Relaxed structures: GeBi2Te4

In GeBi2Te4, one Bi atom in 8 was replaced by P, Ca or Re. All runs used one cell of 28 atoms, in which the atoms and the lattice relaxed.

P substituting for Bi in GeBi2Te4 (R-3m), 1 in 8, relaxed in r2SCAN+rVV10:
{"group": "R3m", "cell": {"a": 8.606, "c": 42.037}, "sites": [["Bi", "3a", 0, 0, 0.92], ["Bi", "9b", 0.0015, 0.5007, 0.9236], ["Bi", "9b", 0.0071, 0.5036, 0.0795], ["Ge", "3a", 0, 0, 0.4931], ["Ge", "9b", 0.0066, 0.5033, 0.5016], ["P", "3a", 0, 0, 0.0684], ["Te", "3a", 0, 0, 0.2064], ["Te", "3a", 0, 0, 0.3698], ["Te", "3a", 0, 0, 0.6325], ["Te", "3a", 0, 0, 0.7943], ["Te", "9b", 0.0019, 0.5009, 0.6307], ["Te", "9b", 0.0032, 0.5016, 0.7926], ["Te", "9b", 0.1667, 0.3335, 0.5392], ["Te", "9b", 0.1825, 0.3651, 0.7047]]}

P substituting for Bi in GeBi2Te4 (R-3m), 1 in 8, relaxed in rVV10:
{"group": "R3m", "cell": {"a": 8.799, "c": 41.865}, "sites": [["Bi", "3a", 0, 0, 0.5782], ["Bi", "9b", 0.1671, 0.3341, 0.9077], ["Bi", "9b", 0.1699, 0.3399, 0.756], ["Ge", "3a", 0, 0, 0.007], ["Ge", "9b", 0.1696, 0.3392, 0.3318], ["P", "3a", 0, 0, 0.4335], ["Te", "3a", 0, 0, 0.1331], ["Te", "3a", 0, 0, 0.2923], ["Te", "3a", 0, 0, 0.707], ["Te", "3a", 0, 0, 0.8641], ["Te", "9b", 0.0301, 0.5151, 0.1313], ["Te", "9b", 0.1667, 0.3334, 0.6262], ["Te", "9b", 0.1675, 0.3351, 0.1999], ["Te", "9b", 0.1685, 0.3371, 0.0419]]}

Ca substituting for Bi in GeBi2Te4 (R-3m), 1 in 8, relaxed in r2SCAN+rVV10:
{"group": "R3m", "cell": {"a": 8.632, "c": 41.826}, "sites": [["Bi", "3a", 0, 0, 0.924], ["Bi", "9b", 0.1681, 0.3362, 0.2564], ["Bi", "9b", 0.1701, 0.3402, 0.4075], ["Ca", "3a", 0, 0, 0.081], ["Ge", "3a", 0, 0, 0.5018], ["Ge", "9b", 0.1699, 0.3399, 0.8322], ["Te", "3a", 0, 0, 0.2066], ["Te", "3a", 0, 0, 0.367], ["Te", "3a", 0, 0, 0.6317], ["Te", "3a", 0, 0, 0.7935], ["Te", "9b", 0.0005, 0.5003, 0.7945], ["Te", "9b", 0.1668, 0.3336, 0.9656], ["Te", "9b", 0.1671, 0.3341, 0.5403], ["Te", "9b", 0.1687, 0.3374, 0.7016]]}

Ca substituting for Bi in GeBi2Te4 (R-3m), 1 in 8, relaxed in rVV10:
{"group": "R3m", "cell": {"a": 8.83, "c": 41.858}, "sites": [["Bi", "3a", 0, 0, 0.575], ["Bi", "9b", 0.0034, 0.5017, 0.5752], ["Bi", "9b", 0.0064, 0.5032, 0.4271], ["Ca", "3a", 0, 0, 0.4199], ["Ge", "3a", 0, 0, 0.9991], ["Ge", "9b", 0.006, 0.503, 0.001], ["Te", "3a", 0, 0, 0.1348], ["Te", "3a", 0, 0, 0.2924], ["Te", "3a", 0, 0, 0.7075], ["Te", "3a", 0, 0, 0.866], ["Te", "9b", 0.0008, 0.5004, 0.2923], ["Te", "9b", 0.007, 0.5035, 0.1333], ["Te", "9b", 0.1668, 0.3335, 0.1993], ["Te", "9b", 0.167, 0.3341, 0.0402]]}

Re substituting for Bi in GeBi2Te4 (R-3m), 1 in 8, spin-polarized, relaxed in r2SCAN+rVV10:
{"group": "R3m", "cell": {"a": 8.649, "c": 41.239}, "sites": [["Bi", "3a", 0, 0, 0.9255], ["Bi", "9b", 0.0004, 0.5002, 0.0763], ["Bi", "9b", 0.1671, 0.3342, 0.2561], ["Ge", "3a", 0, 0, 0.5053], ["Ge", "9b", 0.17, 0.3401, 0.8305], ["Re", "3a", 0, 0, 0.0801], ["Te", "3a", 0, 0, 0.2061], ["Te", "3a", 0, 0, 0.3678], ["Te", "3a", 0, 0, 0.6322], ["Te", "3a", 0, 0, 0.7936], ["Te", "9b", 0.0001, 0.5, 0.6322], ["Te", "9b", 0.0055, 0.5027, 0.205], ["Te", "9b", 0.0397, 0.5198, 0.7884], ["Te", "9b", 0.1861, 0.3723, 0.7079]]}

Re substituting for Bi in GeBi2Te4 (R-3m), 1 in 8, spin-polarized, relaxed in rVV10 (doubtful):
{"group": "R3m", "cell": {"a": 8.871, "c": 40.823}, "sites": [["Bi", "3a", 0, 0, 0.5729], ["Bi", "9b", 0.0013, 0.5007, 0.5749], ["Bi", "9b", 0.1672, 0.3344, 0.7588], ["Ge", "3a", 0, 0, 0.9955], ["Ge", "9b", 0.0058, 0.5029, 0.0028], ["Re", "3a", 0, 0, 0.4224], ["Te", "3a", 0, 0, 0.1347], ["Te", "3a", 0, 0, 0.2924], ["Te", "3a", 0, 0, 0.7074], ["Te", "3a", 0, 0, 0.8647], ["Te", "9b", 0.0423, 0.5211, 0.1273], ["Te", "9b", 0.1676, 0.3351, 0.1984], ["Te", "9b", 0.1698, 0.3397, 0.6276], ["Te", "9b", 0.1871, 0.3742, 0.0468]]}
